Relaxed structures: WTi3C4

The amount of V in WTi3C4 was varied, by putting it in place of one Ti atom (site 1 of 2) in cells of 32 and 16 atoms. In each cell the atoms and the lattice relaxed.

WTi3C4 (R-3m), relaxed in PBEsol (VASP):
{"group": "R-3m", "cell": {"a": 3.04, "c": 29.926}, "sites": [["C", "6c", 0, 0, 0.125], ["C", "6c", 0, 0, 0.3752], ["Ti", "3b", 0, 0, 0.5], ["Ti", "6c", 0, 0, 0.2492], ["W", "3a", 0, 0, 0]]}

V substituting for Ti (site 1 of 2) in WTi3C4 (R-3m), 8.33% V, relaxed in PBEsol (VASP):
{"group": "R3m", "cell": {"a": 6.065, "c": 29.849}, "sites": [["C", "3a", 0, 0, 0.1252], ["C", "3a", 0, 0, 0.3754], ["C", "3a", 0, 0, 0.6245], ["C", "3a", 0, 0, 0.8751], ["C", "9b", 0.0005, 0.5002, 0.1253], ["C", "9b", 0.0058, 0.5029, 0.8756], ["C", "9b", 0.167, 0.3339, 0.7084], ["C", "9b", 0.1685, 0.337, 0.9575], ["Ti", "3a", 0, 0, 0.5006], ["Ti", "3a", 0, 0, 0.7507], ["Ti", "9b", 0.0001, 0.5, 0.5001], ["Ti", "9b", 0.1669, 0.3338, 0.0842], ["Ti", "9b", 0.167, 0.334, 0.5829], ["V", "3a", 0, 0, 0.2477], ["W", "3a", 0, 0, 0], ["W", "9b", 0.0015, 0.5008, 0.9996]]}

V substituting for Ti (site 1 of 2) in WTi3C4 (R-3m), 8.33% V, relaxed in r2SCAN (VASP):
{"group": "R3m", "cell": {"a": 6.11, "c": 30.087}, "sites": [["C", "3a", 0, 0, 0.1248], ["C", "3a", 0, 0, 0.3751], ["C", "3a", 0, 0, 0.6248], ["C", "3a", 0, 0, 0.8749], ["C", "9b", 0.0006, 0.5003, 0.6253], ["C", "9b", 0.0036, 0.5018, 0.3756], ["C", "9b", 0.1669, 0.3339, 0.2082], ["C", "9b", 0.1697, 0.3394, 0.4576], ["Ti", "3a", 0, 0, 0.2495], ["Ti", "3a", 0, 0, 0.4994], ["Ti", "9b", 0.0006, 0.5003, 0.2492], ["Ti", "9b", 0.0009, 0.5004, 0.7502], ["Ti", "9b", 0.1669, 0.3337, 0.8332], ["V", "3a", 0, 0, 0.7528], ["W", "3a", 0, 0, 0.9996], ["W", "9b", 0.1682, 0.3363, 0.3338]]}

V substituting for Ti (site 1 of 2) in WTi3C4 (R-3m), 16.7% V, relaxed in PBEsol (VASP):
16
Lattice="-3.0261 0 0 1.5131 2.6207 0 0 -1.7471 -19.8422" pbc="T T T"
C 0 0 -18.602
Ti -1.513 -0.874 -17.336
C -1.513 0.874 -16.11
Ti 0 0 -14.856
C -1.513 -0.874 -13.614
Ti -1.513 0.874 -12.383
C 0 0 -11.122
W 0 1.747 -9.867
C -1.513 0.874 -8.595
V 0 0 -7.421
C 0 1.747 -6.268
Ti -1.513 0.874 -5.026
C 0 0 -3.773
Ti 0 1.747 -2.547
C -1.513 0.874 -1.281
W 0 0 -0.018

V substituting for Ti (site 1 of 2) in WTi3C4 (R-3m), 16.7% V, relaxed in r2SCAN (VASP):
16
Lattice="-3.0481 0 0 1.5241 2.6397 0 0 -1.7598 -19.9945" pbc="T T T"
C 0 0 -18.753
Ti -1.524 -0.88 -17.472
C -1.524 0.88 -16.236
Ti 0 0 -14.97
C -1.524 -0.88 -13.716
Ti -1.524 0.88 -12.475
C 0 0 -11.199
W 0 1.76 -9.942
C -1.524 0.88 -8.671
V 0 0 -7.483
C 0 1.76 -6.318
Ti -1.524 0.88 -5.065
C 0 0 -3.798
Ti 0 1.76 -2.562
C -1.524 0.88 -1.282
W 0 0 -0.017
